Relaxed structures: C36H30O6

In C36H30O6, every O atom was replaced by S, Se or Te. Each began in the structure of C36H30O6, and the atoms and the lattice relaxed within its symmetry.

C36H30O6 (P-1), relaxed in HSE06+D3 (VASP):
{"group": "P-1", "cell": {"a": 5.03, "b": 7.433, "c": 19.689, "alpha": 80.24, "beta": 88.18, "gamma": 70.5}, "sites": [["C", "2i", 0.012, 0.8701, 0.5625], ["C", "2i", 0.018, 0.642, 0.2427], ["C", "2i", 0.0257, 0.7424, 0.6249], ["C", "2i", 0.033, 0.2384, 0.8213], ["C", "2i", 0.0439, 0.6353, 0.6796], ["C", "2i", 0.0653, 0.2041, 0.9891], ["C", "2i", 0.0816, 0.5149, 0.7449], ["C", "2i", 0.1237, 0.1469, 0.4966], ["C", "2i", 0.136, 0.0161, 0.5595], ["C", "2i", 0.1814, 0.2748, 0.8735], ["C", "2i", 0.2147, 0.9553, 0.2118], ["C", "2i", 0.2255, 0.5542, 0.7971], ["C", "2i", 0.251, 0.2912, 0.495], ["C", "2i", 0.2716, 0.4363, 0.8613], ["C", "2i", 0.2747, 0.0367, 0.6178], ["C", "2i", 0.3798, 0.3078, 0.5523], ["C", "2i", 0.3918, 0.1788, 0.6144], ["C", "2i", 0.4902, 0.6321, 0.9052], ["H", "2i", 0.0457, 0.3499, 0.9968], ["H", "2i", 0.0944, 0.9916, 0.2578], ["H", "2i", 0.1295, 0.6696, 0.2836], ["H", "2i", 0.1433, 0.8008, 0.0217], ["H", "2i", 0.1592, 0.1008, 0.0352], ["H", "2i", 0.2413, 0.389, 0.447], ["H", "2i", 0.272, 0.0792, 0.1873], ["H", "2i", 0.2897, 0.9347, 0.665], ["H", "2i", 0.3029, 0.6748, 0.7866], ["H", "2i", 0.3134, 0.7654, 0.8895], ["H", "2i", 0.3432, 0.3811, 0.1326], ["H", "2i", 0.4066, 0.8318, 0.2263], ["H", "2i", 0.4279, 0.3644, 0.0449], ["H", "2i", 0.473, 0.42, 0.5508], ["H", "2i", 0.4963, 0.1929, 0.6594], ["O", "2i", 0.0505, 0.9184, 0.1622], ["O", "2i", 0.2501, 0.1491, 0.9341], ["O", "2i", 0.4032, 0.4664, 0.9147]]}

C36H30S6 (P-1), relaxed in HSE06+D3 (VASP):
{"group": "P-1", "cell": {"a": 5.148, "b": 8.24, "c": 19.072, "alpha": 96.31, "beta": 95.95, "gamma": 101.77}, "sites": [["C", "2i", 0.0099, 0.8213, 0.5988], ["C", "2i", 0.0145, 0.7935, 0.9898], ["C", "2i", 0.0691, 0.4373, 0.7805], ["C", "2i", 0.0807, 0.0342, 0.3978], ["C", "2i", 0.0913, 0.7031, 0.8512], ["C", "2i", 0.0975, 0.2599, 0.1997], ["C", "2i", 0.1053, 0.313, 0.4551], ["C", "2i", 0.1184, 0.5252, 0.2702], ["C", "2i", 0.1722, 0.5503, 0.8415], ["C", "2i", 0.2043, 0.375, 0.2598], ["C", "2i", 0.2197, 0.6413, 0.3322], ["C", "2i", 0.2927, 0.0157, 0.4479], ["C", "2i", 0.2999, 0.7437, 0.3846], ["C", "2i", 0.3014, 0.2972, 0.506], ["C", "2i", 0.3959, 0.8691, 0.4432], ["C", "2i", 0.4006, 0.1487, 0.5044], ["C", "2i", 0.4433, 0.3091, 0.8794], ["C", "2i", 0.4527, 0.0788, 0.2523], ["H", "2i", 0.0053, 0.6644, 0.999], ["H", "2i", 0.0087, 0.0693, 0.6433], ["H", "2i", 0.0368, 0.4288, 0.4553], ["H", "2i", 0.0976, 0.8777, 0.0387], ["H", "2i", 0.1302, 0.3197, 0.7714], ["H", "2i", 0.1706, 0.8086, 0.6376], ["H", "2i", 0.1856, 0.1902, 0.0275], ["H", "2i", 0.2551, 0.2163, 0.8686], ["H", "2i", 0.3498, 0.3499, 0.2999], ["H", "2i", 0.3848, 0.8148, 0.7498], ["H", "2i", 0.3868, 0.0832, 0.3048], ["H", "2i", 0.3869, 0.3986, 0.5483], ["H", "2i", 0.4348, 0.7227, 0.0762], ["H", "2i", 0.4482, 0.6909, 0.1668], ["H", "2i", 0.4741, 0.0354, 0.7585], ["S", "2i", 0.1838, 0.0661, 0.1835], ["S", "2i", 0.2374, 0.8509, 0.9257], ["S", "2i", 0.3985, 0.5134, 0.909]]}

C36H30S6 (P-1), relaxed in rVV10 (our DFT code):
{"group": "P-1", "cell": {"a": 4.981, "b": 8.231, "c": 19.035, "alpha": 96.33, "beta": 94.75, "gamma": 101.35}, "sites": [["C", "2i", 0.0075, 0.7969, 0.9924], ["C", "2i", 0.0206, 0.8154, 0.5998], ["C", "2i", 0.0706, 0.0369, 0.3976], ["C", "2i", 0.0761, 0.4376, 0.7807], ["C", "2i", 0.0972, 0.7057, 0.8518], ["C", "2i", 0.0972, 0.2559, 0.1988], ["C", "2i", 0.0982, 0.3197, 0.4535], ["C", "2i", 0.117, 0.5235, 0.2701], ["C", "2i", 0.1803, 0.5506, 0.8419], ["C", "2i", 0.2068, 0.3711, 0.2591], ["C", "2i", 0.2187, 0.6393, 0.332], ["C", "2i", 0.2871, 0.0169, 0.4477], ["C", "2i", 0.2978, 0.3021, 0.505], ["C", "2i", 0.2986, 0.7422, 0.3847], ["C", "2i", 0.3939, 0.8677, 0.4431], ["C", "2i", 0.3977, 0.1512, 0.5041], ["C", "2i", 0.4577, 0.3025, 0.879], ["C", "2i", 0.46, 0.068, 0.253], ["H", "2i", 0.0016, 0.3331, 0.9984], ["H", "2i", 0.0208, 0.0673, 0.6433], ["H", "2i", 0.0308, 0.4376, 0.453], ["H", "2i", 0.0902, 0.8815, 0.0414], ["H", "2i", 0.1397, 0.3187, 0.7713], ["H", "2i", 0.1837, 0.8012, 0.6388], ["H", "2i", 0.1985, 0.1857, 0.0254], ["H", "2i", 0.262, 0.2111, 0.869], ["H", "2i", 0.3566, 0.3448, 0.2987], ["H", "2i", 0.3704, 0.8261, 0.7493], ["H", "2i", 0.3827, 0.0736, 0.3052], ["H", "2i", 0.3858, 0.4044, 0.547], ["H", "2i", 0.4154, 0.7311, 0.0774], ["H", "2i", 0.431, 0.6962, 0.1684], ["H", "2i", 0.4657, 0.0483, 0.7576], ["S", "2i", 0.1866, 0.0578, 0.182], ["S", "2i", 0.2476, 0.8549, 0.927], ["S", "2i", 0.4123, 0.5113, 0.9102]]}

C36H30S6 (P-1), relaxed in r2SCAN+D3(BJ) (our DFT code):
{"group": "P-1", "cell": {"a": 5.071, "b": 8.193, "c": 18.811, "alpha": 95.72, "beta": 95.11, "gamma": 102.12}, "sites": [["C", "2i", 0.0097, 0.799, 0.9918], ["C", "2i", 0.0181, 0.8203, 0.5989], ["C", "2i", 0.0736, 0.034, 0.3979], ["C", "2i", 0.0764, 0.4397, 0.7811], ["C", "2i", 0.0962, 0.707, 0.8519], ["C", "2i", 0.0968, 0.257, 0.1992], ["C", "2i", 0.0989, 0.3146, 0.4547], ["C", "2i", 0.1154, 0.5235, 0.2699], ["C", "2i", 0.1791, 0.5534, 0.8424], ["C", "2i", 0.2051, 0.373, 0.2594], ["C", "2i", 0.2167, 0.6399, 0.3317], ["C", "2i", 0.2887, 0.0156, 0.4479], ["C", "2i", 0.298, 0.7428, 0.3845], ["C", "2i", 0.298, 0.2987, 0.5059], ["C", "2i", 0.3943, 0.8681, 0.4429], ["C", "2i", 0.3985, 0.1496, 0.5044], ["C", "2i", 0.4505, 0.3092, 0.8813], ["C", "2i", 0.459, 0.0771, 0.2534], ["H", "2i", 0.0031, 0.3314, 0.999], ["H", "2i", 0.0161, 0.07, 0.6431], ["H", "2i", 0.0297, 0.4307, 0.4547], ["H", "2i", 0.0925, 0.8823, 0.0411], ["H", "2i", 0.1397, 0.3221, 0.7721], ["H", "2i", 0.1805, 0.8075, 0.6377], ["H", "2i", 0.1908, 0.1829, 0.0263], ["H", "2i", 0.258, 0.2174, 0.8709], ["H", "2i", 0.3534, 0.3485, 0.2994], ["H", "2i", 0.3782, 0.8146, 0.7497], ["H", "2i", 0.385, 0.4004, 0.5481], ["H", "2i", 0.3876, 0.0816, 0.3063], ["H", "2i", 0.429, 0.7242, 0.0739], ["H", "2i", 0.4384, 0.6899, 0.1658], ["H", "2i", 0.465, 0.0368, 0.7568], ["S", "2i", 0.1866, 0.0619, 0.1833], ["S", "2i", 0.2444, 0.8567, 0.9266], ["S", "2i", 0.4084, 0.5168, 0.9108]]}

C36H30Se6 (P-1), relaxed in HSE06+D3 (VASP):
{"group": "P-1", "cell": {"a": 5.263, "b": 8.44, "c": 19.191, "alpha": 97.05, "beta": 95.18, "gamma": 100.84}, "sites": [["C", "2i", 0.0003, 0.1789, 0.4057], ["C", "2i", 0.0121, 0.7911, 0.991], ["C", "2i", 0.0781, 0.4356, 0.7733], ["C", "2i", 0.0853, 0.0356, 0.402], ["C", "2i", 0.0865, 0.2681, 0.2059], ["C", "2i", 0.0985, 0.6963, 0.8436], ["C", "2i", 0.1069, 0.5284, 0.2761], ["C", "2i", 0.119, 0.3112, 0.4579], ["C", "2i", 0.1794, 0.5473, 0.8333], ["C", "2i", 0.1908, 0.3806, 0.2653], ["C", "2i", 0.2089, 0.6436, 0.3369], ["C", "2i", 0.2918, 0.746, 0.3878], ["C", "2i", 0.2945, 0.0162, 0.4501], ["C", "2i", 0.3134, 0.2951, 0.5068], ["C", "2i", 0.3917, 0.8707, 0.4448], ["C", "2i", 0.4063, 0.1475, 0.505], ["C", "2i", 0.4657, 0.2928, 0.8646], ["C", "2i", 0.47, 0.0919, 0.2632], ["H", "2i", 0.0054, 0.066, 0.638], ["H", "2i", 0.0112, 0.666, 0.9995], ["H", "2i", 0.0545, 0.4257, 0.4585], ["H", "2i", 0.0853, 0.8744, 0.0396], ["H", "2i", 0.1379, 0.3199, 0.7642], ["H", "2i", 0.1584, 0.808, 0.6317], ["H", "2i", 0.1823, 0.1954, 0.0281], ["H", "2i", 0.283, 0.2039, 0.8577], ["H", "2i", 0.3343, 0.3558, 0.3041], ["H", "2i", 0.3861, 0.7995, 0.7408], ["H", "2i", 0.3981, 0.7404, 0.0965], ["H", "2i", 0.3997, 0.0971, 0.3148], ["H", "2i", 0.4023, 0.3954, 0.5478], ["H", "2i", 0.4431, 0.0149, 0.7467], ["H", "2i", 0.4489, 0.7007, 0.1848], ["Se", "2i", 0.1844, 0.0623, 0.1885], ["Se", "2i", 0.2537, 0.8543, 0.9236], ["Se", "2i", 0.4231, 0.507, 0.9046]]}

C36H30Se6 (P-1), relaxed in rVV10 (our DFT code):
{"group": "P-1", "cell": {"a": 5.145, "b": 8.416, "c": 19.037, "alpha": 96.63, "beta": 94.07, "gamma": 100.68}, "sites": [["C", "2i", 0.0069, 0.7932, 0.9945], ["C", "2i", 0.0108, 0.8167, 0.5948], ["C", "2i", 0.0754, 0.0375, 0.402], ["C", "2i", 0.0826, 0.2642, 0.2051], ["C", "2i", 0.0873, 0.4361, 0.7738], ["C", "2i", 0.1035, 0.5272, 0.2758], ["C", "2i", 0.1078, 0.6992, 0.8441], ["C", "2i", 0.1112, 0.3164, 0.4568], ["C", "2i", 0.1903, 0.3772, 0.2645], ["C", "2i", 0.1905, 0.5484, 0.8338], ["C", "2i", 0.2069, 0.6423, 0.3363], ["C", "2i", 0.2893, 0.0172, 0.4499], ["C", "2i", 0.2902, 0.7451, 0.3877], ["C", "2i", 0.3095, 0.2989, 0.5061], ["C", "2i", 0.3901, 0.8696, 0.4446], ["C", "2i", 0.4037, 0.1496, 0.5047], ["C", "2i", 0.4763, 0.0838, 0.2644], ["C", "2i", 0.4803, 0.2856, 0.8647], ["H", "2i", 0.0069, 0.667, 0.0033], ["H", "2i", 0.017, 0.0646, 0.6379], ["H", "2i", 0.0471, 0.4326, 0.4567], ["H", "2i", 0.0769, 0.8773, 0.0434], ["H", "2i", 0.1485, 0.319, 0.7646], ["H", "2i", 0.1721, 0.8026, 0.6323], ["H", "2i", 0.191, 0.1929, 0.0256], ["H", "2i", 0.291, 0.1989, 0.8595], ["H", "2i", 0.3378, 0.3519, 0.3032], ["H", "2i", 0.3766, 0.8075, 0.741], ["H", "2i", 0.3789, 0.75, 0.0972], ["H", "2i", 0.398, 0.0915, 0.3163], ["H", "2i", 0.4, 0.3998, 0.5467], ["H", "2i", 0.4351, 0.0247, 0.7444], ["H", "2i", 0.4355, 0.7074, 0.1864], ["Se", "2i", 0.184, 0.0535, 0.1877], ["Se", "2i", 0.267, 0.8591, 0.9255], ["Se", "2i", 0.4422, 0.5061, 0.9059]]}

C36H30Se6 (P-1), relaxed in r2SCAN+D3(BJ) (our DFT code):
{"group": "P-1", "cell": {"a": 5.163, "b": 8.358, "c": 19.056, "alpha": 96.57, "beta": 94.53, "gamma": 101.23}, "sites": [["C", "2i", 0.0083, 0.8201, 0.5948], ["C", "2i", 0.0096, 0.7954, 0.9927], ["C", "2i", 0.0785, 0.0351, 0.4018], ["C", "2i", 0.0838, 0.4382, 0.7736], ["C", "2i", 0.0862, 0.2634, 0.2054], ["C", "2i", 0.1029, 0.7011, 0.8441], ["C", "2i", 0.1054, 0.5257, 0.2759], ["C", "2i", 0.1114, 0.3132, 0.4572], ["C", "2i", 0.1855, 0.5507, 0.8337], ["C", "2i", 0.192, 0.3765, 0.2649], ["C", "2i", 0.208, 0.6413, 0.3364], ["C", "2i", 0.2906, 0.016, 0.4499], ["C", "2i", 0.2913, 0.7443, 0.3877], ["C", "2i", 0.3086, 0.2971, 0.5066], ["C", "2i", 0.391, 0.8692, 0.4446], ["C", "2i", 0.4036, 0.1488, 0.5048], ["C", "2i", 0.4737, 0.2921, 0.8653], ["C", "2i", 0.4753, 0.0854, 0.2637], ["H", "2i", 0.0079, 0.6689, 0.001], ["H", "2i", 0.0121, 0.0672, 0.6384], ["H", "2i", 0.0463, 0.4287, 0.4572], ["H", "2i", 0.0838, 0.879, 0.0412], ["H", "2i", 0.1448, 0.3217, 0.7645], ["H", "2i", 0.1681, 0.8067, 0.6324], ["H", "2i", 0.1874, 0.1904, 0.0264], ["H", "2i", 0.2864, 0.2033, 0.8587], ["H", "2i", 0.3377, 0.3515, 0.3037], ["H", "2i", 0.3786, 0.8042, 0.7404], ["H", "2i", 0.389, 0.7426, 0.0959], ["H", "2i", 0.3974, 0.398, 0.5475], ["H", "2i", 0.399, 0.0898, 0.3152], ["H", "2i", 0.4357, 0.0218, 0.7459], ["H", "2i", 0.4387, 0.6999, 0.1846], ["Se", "2i", 0.1872, 0.0557, 0.188], ["Se", "2i", 0.2607, 0.861, 0.9242], ["Se", "2i", 0.4325, 0.5096, 0.9054]]}

C36H30Te6 (P-1), relaxed in rVV10 (our DFT code):
{"group": "P-1", "cell": {"a": 5.492, "b": 8.497, "c": 19.441, "alpha": 94.67, "beta": 95.81, "gamma": 102.51}, "sites": [["C", "2i", 0.003, 0.1839, 0.4139], ["C", "2i", 0.029, 0.7899, 0.9965], ["C", "2i", 0.0502, 0.2813, 0.2138], ["C", "2i", 0.0681, 0.5338, 0.2853], ["C", "2i", 0.0802, 0.04, 0.4089], ["C", "2i", 0.1187, 0.4317, 0.7629], ["C", "2i", 0.132, 0.3136, 0.464], ["C", "2i", 0.1329, 0.6827, 0.8347], ["C", "2i", 0.1528, 0.3895, 0.273], ["C", "2i", 0.1739, 0.6466, 0.3441], ["C", "2i", 0.2163, 0.5382, 0.8228], ["C", "2i", 0.2662, 0.7496, 0.3928], ["C", "2i", 0.2907, 0.0184, 0.4535], ["C", "2i", 0.3303, 0.2951, 0.5095], ["C", "2i", 0.3789, 0.8723, 0.447], ["C", "2i", 0.4154, 0.1479, 0.5061], ["C", "2i", 0.4645, 0.7324, 0.1619], ["C", "2i", 0.4783, 0.1161, 0.28], ["H", "2i", 0.0177, 0.0594, 0.6298], ["H", "2i", 0.0237, 0.667, 0.0101], ["H", "2i", 0.0737, 0.4284, 0.466], ["H", "2i", 0.0977, 0.8791, 0.0422], ["H", "2i", 0.1564, 0.1994, 0.0262], ["H", "2i", 0.157, 0.8011, 0.6208], ["H", "2i", 0.1784, 0.3187, 0.753], ["H", "2i", 0.2961, 0.3644, 0.3107], ["H", "2i", 0.3125, 0.7695, 0.131], ["H", "2i", 0.3648, 0.1707, 0.8312], ["H", "2i", 0.3978, 0.7692, 0.7279], ["H", "2i", 0.4043, 0.6974, 0.2116], ["H", "2i", 0.4067, 0.1212, 0.3304], ["H", "2i", 0.423, 0.9826, 0.7253], ["H", "2i", 0.4273, 0.3935, 0.5489], ["Te", "2i", 0.1649, 0.0573, 0.1966], ["Te", "2i", 0.3058, 0.8544, 0.9237], ["Te", "2i", 0.4822, 0.4815, 0.8995]]}

C36H30Te6 (P-1), relaxed in r2SCAN+D3(BJ) (our DFT code):
{"group": "P-1", "cell": {"a": 5.528, "b": 8.432, "c": 19.474, "alpha": 94.83, "beta": 96.23, "gamma": 102.81}, "sites": [["C", "2i", 0.0032, 0.1767, 0.4131], ["C", "2i", 0.0283, 0.7918, 0.9925], ["C", "2i", 0.0533, 0.2758, 0.2148], ["C", "2i", 0.0716, 0.5279, 0.2865], ["C", "2i", 0.0825, 0.0342, 0.4085], ["C", "2i", 0.1135, 0.4373, 0.7614], ["C", "2i", 0.1279, 0.308, 0.4633], ["C", "2i", 0.1289, 0.6886, 0.8336], ["C", "2i", 0.1552, 0.3839, 0.274], ["C", "2i", 0.1778, 0.6419, 0.345], ["C", "2i", 0.2109, 0.544, 0.8214], ["C", "2i", 0.2708, 0.7459, 0.3934], ["C", "2i", 0.2917, 0.0154, 0.4534], ["C", "2i", 0.3252, 0.2925, 0.5091], ["C", "2i", 0.3818, 0.8706, 0.4472], ["C", "2i", 0.4131, 0.1468, 0.5058], ["C", "2i", 0.472, 0.7234, 0.1634], ["C", "2i", 0.4766, 0.1132, 0.279], ["H", "2i", 0.012, 0.0665, 0.6303], ["H", "2i", 0.0226, 0.668, 0.0047], ["H", "2i", 0.0668, 0.4214, 0.4651], ["H", "2i", 0.0962, 0.8789, 0.0388], ["H", "2i", 0.1549, 0.1971, 0.03], ["H", "2i", 0.1551, 0.8106, 0.6219], ["H", "2i", 0.1711, 0.324, 0.7515], ["H", "2i", 0.2972, 0.359, 0.3114], ["H", "2i", 0.3226, 0.7598, 0.132], ["H", "2i", 0.3605, 0.1779, 0.8284], ["H", "2i", 0.4029, 0.7693, 0.7269], ["H", "2i", 0.407, 0.1128, 0.329], ["H", "2i", 0.4096, 0.6873, 0.212], ["H", "2i", 0.4189, 0.392, 0.5483], ["H", "2i", 0.4216, 0.9826, 0.7275], ["Te", "2i", 0.1696, 0.0552, 0.1964], ["Te", "2i", 0.2983, 0.8597, 0.9219], ["Te", "2i", 0.4704, 0.4867, 0.8972]]}
